Relaxed structures: Ir3ZnGa2

In Ir3ZnGa2, every Ir atom was replaced by Cu, Ru, Rh or Pt. Each began in the structure of Ir3ZnGa2, and the atoms and the lattice relaxed within its symmetry.

Cu3ZnGa2 (P4/mmm), unstable to distortion according to a learned potential, relaxed in PBEsol:
{"group": "P4/mmm", "cell": {"a": 3.06, "c": 8.276}, "sites": [["Cu", "1a", 0, 0, 0], ["Cu", "2g", 0, 0, 0.3367], ["Ga", "2h", 0.5, 0.5, 0.1704], ["Zn", "1d", 0.5, 0.5, 0.5]]}

Cu3ZnGa2 (P4/mmm), unstable to distortion according to a learned potential, relaxed in HSE06:
{"group": "P4/mmm", "cell": {"a": 3.068, "c": 8.592}, "sites": [["Cu", "1a", 0, 0, 0], ["Cu", "2g", 0, 0, 0.3358], ["Ga", "2h", 0.5, 0.5, 0.1713], ["Zn", "1d", 0.5, 0.5, 0.5]]}

Ru3ZnGa2 (P4/mmm), relaxed in PBEsol:
{"group": "P4/mmm", "cell": {"a": 2.986, "c": 8.963}, "sites": [["Ga", "2h", 0.5, 0.5, 0.1678], ["Ru", "1a", 0, 0, 0], ["Ru", "2g", 0, 0, 0.3292], ["Zn", "1d", 0.5, 0.5, 0.5]]}

Ru3ZnGa2 (P4/mmm), relaxed in HSE06:
{"group": "P4/mmm", "cell": {"a": 2.987, "c": 9.042}, "sites": [["Ga", "2h", 0.5, 0.5, 0.1662], ["Ru", "1a", 0, 0, 0], ["Ru", "2g", 0, 0, 0.3264], ["Zn", "1d", 0.5, 0.5, 0.5]]}

Rh3ZnGa2 (P4/mmm), relaxed in PBEsol:
{"group": "P4/mmm", "cell": {"a": 2.984, "c": 8.945}, "sites": [["Ga", "2h", 0.5, 0.5, 0.1707], ["Rh", "1a", 0, 0, 0], ["Rh", "2g", 0, 0, 0.3293], ["Zn", "1d", 0.5, 0.5, 0.5]]}

Rh3ZnGa2 (P4/mmm), relaxed in HSE06:
{"group": "P4/mmm", "cell": {"a": 2.992, "c": 8.986}, "sites": [["Ga", "2h", 0.5, 0.5, 0.1704], ["Rh", "1a", 0, 0, 0], ["Rh", "2g", 0, 0, 0.3275], ["Zn", "1d", 0.5, 0.5, 0.5]]}

Cu3ZnGa2 (P4/mmm), held on the lattice of Ir3ZnGa2, relaxed in r2SCAN:
{"group": "P4/mmm", "cell": {"a": 3.013, "c": 9.045}, "sites": [["Cu", "1a", 0, 0, 0], ["Cu", "2g", 0, 0, 0.3391], ["Ga", "2h", 0.5, 0.5, 0.1725], ["Zn", "1d", 0.5, 0.5, 0.5]]}

Cu3ZnGa2 (P4/mmm), held on the lattice of Ir3ZnGa2, relaxed in PBEsol:
{"group": "P4/mmm", "cell": {"a": 3.005, "c": 9.018}, "sites": [["Cu", "1a", 0, 0, 0], ["Cu", "2g", 0, 0, 0.3398], ["Ga", "2h", 0.5, 0.5, 0.1724], ["Zn", "1d", 0.5, 0.5, 0.5]]}

Cu3ZnGa2 (P4/mmm), held on the lattice of Ir3ZnGa2, relaxed in HSE06:
{"group": "P4/mmm", "cell": {"a": 3.011, "c": 9.049}, "sites": [["Cu", "1a", 0, 0, 0], ["Cu", "2g", 0, 0, 0.3362], ["Ga", "2h", 0.5, 0.5, 0.1711], ["Zn", "1d", 0.5, 0.5, 0.5]]}
